Ba2BiTaO6 (P21/c)

Ba2BiTaO6 was modelled from Ca2BiTaO6 (P21/c; itself made from SrRuO3 by substitution) by replacing Ca by Ba.

How was it computed?
r2SCAN: meta-GGA DFT (VASP), gave the structure
MACE-MPA-0+D3(BJ): machine-learned potential, relaxed for itself

Computing times, on virtual CPUs of a shared server
Method | k-points | One run
r2SCAN (VASP) | 3×4×4 | not given
r2SCAN (GPAW) | 3×4×4 | 14 min on 8 CPUs
LAK (VASP) | 3×4×4 | not given
MACE-MPA-0+D3(BJ) | n/a | under 1 s on 1 CPU
One run is the wall time to compute the 20-atom cell from scratch, at fixed geometry with those k-points, plus any analysis of its bands, orbitals and charges, which differs between methods.

An atom moved by 0.9 Å as the cell relaxed, so its bonds may not be those that it was built with. A machine-learned potential finds that this structure, once disturbed, distorts and gains at least 47 meV per atom. The relaxed crystal lies within 0.1 Å of the higher symmetry P4/mbm. In a test of crystals so near a higher symmetry, about one in twenty had stopped over 1 meV per atom short of its minimum.

What does the calculation predict?
Property | Method and value
Formation energy (eV/atom) | r2SCAN gives −2.678, MACE-MPA-0+D3(BJ) gives −2.671
Volume per atom (Å³) | r2SCAN gives 15.74, MACE-MPA-0+D3(BJ) gives 15.90

It has no band gap in r2SCAN.

What is known of its stability?
At 0 K, MACE-MPA-0+D3(BJ) finds it unstable against strain.

Where are the atoms?
The crystal is monoclinic (P21/c). Its primitive cell in fractional coordinates:
a, b, c = 8.779, 5.988, 5.988 Å; α, β, γ = 90°, 90.1°, 90°
O 0.002 0.2538 0.7462
O 0.4973 0.3277 0.3277
O 0.5027 0.8277 0.1723
O 0.998 0.7538 0.7538
O 0.998 0.7462 0.2538
O 0.5027 0.6723 0.6723
O 0.4973 0.1723 0.8277
O 0.002 0.2462 0.2462
O 0.2201 0.5044 0.0002
O 0.2201 0.9956 0.5002
O 0.7799 0.4956 0.9998
O 0.7799 0.0044 0.4998
Ba 0.2508 0.5001 0.5013
Ba 0.2508 0.9999 0.0013
Ba 0.7492 0.4999 0.4987
Ba 0.7492 0.0001 0.9987
Ta 0 0 0.5
Ta 0 0.5 0
Bi 0.5 0.5 0
Bi 0.5 0 0.5